Relaxed structures: Pb2STe

A uniaxial stress strained Pb2STe along [001]. Positive strain is tensile. Indices refer to the conventional cell of the ordered crystal (C2/m). On the cubic axes of the simpler crystal in which S and Te aren't told apart, [001] is of the type <211>. The atoms and the rest of the lattice relaxed, so that the only stress is the imposed one.

Pb2STe (C2/m), -3% uniaxial strain along [001], relaxed in PBEsol (VASP):
{"group": "C2/m", "cell": {"a": 7.613, "b": 13.34, "c": 7.319, "beta": 109.88}, "sites": [["Pb", "4i", 0.2106, 0, 0.74], ["Pb", "8j", 0.2364, 0.1685, 0.2596], ["S", "2a", 0, 0, 0], ["S", "4h", 0, 0.1791, 0.5], ["Te", "2d", 0, 0.5, 0.5], ["Te", "4g", 0, 0.3449, 0]]}

Pb2STe (C2/m), -1.5% uniaxial strain along [001], relaxed in PBEsol (VASP):
{"group": "C2/m", "cell": {"a": 7.564, "b": 13.28, "c": 7.432, "beta": 109.73}, "sites": [["Pb", "4i", 0.2106, 0, 0.7405], ["Pb", "8j", 0.2364, 0.1686, 0.2595], ["S", "2a", 0, 0, 0], ["S", "4h", 0, 0.1787, 0.5], ["Te", "2d", 0, 0.5, 0.5], ["Te", "4g", 0, 0.3446, 0]]}

Pb2STe (C2/m), +1.5% uniaxial strain along [001], relaxed in PBEsol (VASP):
{"group": "C2/m", "cell": {"a": 7.467, "b": 13.182, "c": 7.659, "beta": 109.57}, "sites": [["Pb", "4i", 0.2104, 0, 0.7416], ["Pb", "8j", 0.2363, 0.1686, 0.2594], ["S", "2a", 0, 0, 0], ["S", "4h", 0, 0.1783, 0.5], ["Te", "2d", 0, 0.5, 0.5], ["Te", "4g", 0, 0.3443, 0]]}

Pb2STe (C2/m), +3% uniaxial strain along [001], relaxed in PBEsol (VASP):
{"group": "C2/m", "cell": {"a": 7.419, "b": 13.143, "c": 7.772, "beta": 109.59}, "sites": [["Pb", "4i", 0.2102, 0, 0.7422], ["Pb", "8j", 0.2362, 0.1687, 0.2594], ["S", "2a", 0, 0, 0], ["S", "4h", 0, 0.1782, 0.5], ["Te", "2d", 0, 0.5, 0.5], ["Te", "4g", 0, 0.3442, 0]]}

Pb2STe (C2/m), +3% uniaxial strain along [001], other dimensions held, relaxed in PBEsol (VASP):
{"group": "C2/m", "cell": {"a": 7.541, "b": 13.227, "c": 7.772, "beta": 110.17}, "sites": [["Pb", "4i", 0.2107, 0, 0.7445], ["Pb", "8j", 0.2373, 0.1688, 0.2606], ["S", "2a", 0, 0, 0], ["S", "4h", 0, 0.178, 0.5], ["Te", "2d", 0, 0.5, 0.5], ["Te", "4g", 0, 0.3438, 0]]}
